Relaxed structures: Zn4Se2STe

In Zn4Se2STe, every Zn atom was replaced by Mg, Mn, Cd or Hg. Each began in the structure of Zn4Se2STe, and the atoms and the lattice relaxed within its symmetry.

Zn4Se2STe (I-42m), relaxed in r2SCAN (VASP):
{"group": "I-42m", "cell": {"a": 5.713, "c": 11.398}, "sites": [["S", "2b", 0, 0, 0.5], ["Se", "4d", 0, 0.5, 0.25], ["Te", "2a", 0, 0, 0], ["Zn", "8i", 0.2302, 0.2302, 0.6262]]}

Zn4Se2STe (I-42m), relaxed in PBEsol (VASP):
{"group": "I-42m", "cell": {"a": 5.681, "c": 11.327}, "sites": [["S", "2b", 0, 0, 0.5], ["Se", "4d", 0, 0.5, 0.25], ["Te", "2a", 0, 0, 0], ["Zn", "8i", 0.2299, 0.2299, 0.6262]]}

Mg4Se2STe (I-42m), relaxed in r2SCAN (VASP):
{"group": "I-42m", "cell": {"a": 6.008, "c": 11.92}, "sites": [["Mg", "8i", 0.2287, 0.2287, 0.6273], ["S", "2b", 0, 0, 0.5], ["Se", "4d", 0, 0.5, 0.25], ["Te", "2a", 0, 0, 0]]}

Mn4Se2STe (I-42m), spin-polarized, not the ground state, relaxed in PBEsol (VASP):
{"group": "I-42m", "cell": {"a": 5.833, "c": 11.636}, "sites": [["Mn", "8i", 0.2273, 0.2273, 0.6273], ["S", "2b", 0, 0, 0.5], ["Se", "4d", 0, 0.5, 0.25], ["Te", "2a", 0, 0, 0]]}

Hg4Se2STe (I-42m), relaxed in PBEsol (VASP):
{"group": "I-42m", "cell": {"a": 6.176, "c": 12.315}, "sites": [["Hg", "8i", 0.2335, 0.2335, 0.6258], ["S", "2b", 0, 0, 0.5], ["Se", "4d", 0, 0.5, 0.25], ["Te", "2a", 0, 0, 0]]}

Mn4Se2STe (I-42m), held on the lattice of Zn4Se2STe, spin-polarized, relaxed in r2SCAN (VASP):
{"group": "I-42m", "cell": {"a": 5.713, "c": 11.398}, "sites": [["Mn", "8i", 0.2278, 0.2278, 0.6275], ["S", "2b", 0, 0, 0.5], ["Se", "4d", 0, 0.5, 0.25], ["Te", "2a", 0, 0, 0]]}

Mn4Se2STe (I-42m), held on the lattice of Zn4Se2STe, spin-polarized, relaxed in PBEsol (VASP):
{"group": "I-42m", "cell": {"a": 5.681, "c": 11.327}, "sites": [["Mn", "8i", 0.2263, 0.2263, 0.6274], ["S", "2b", 0, 0, 0.5], ["Se", "4d", 0, 0.5, 0.25], ["Te", "2a", 0, 0, 0]]}
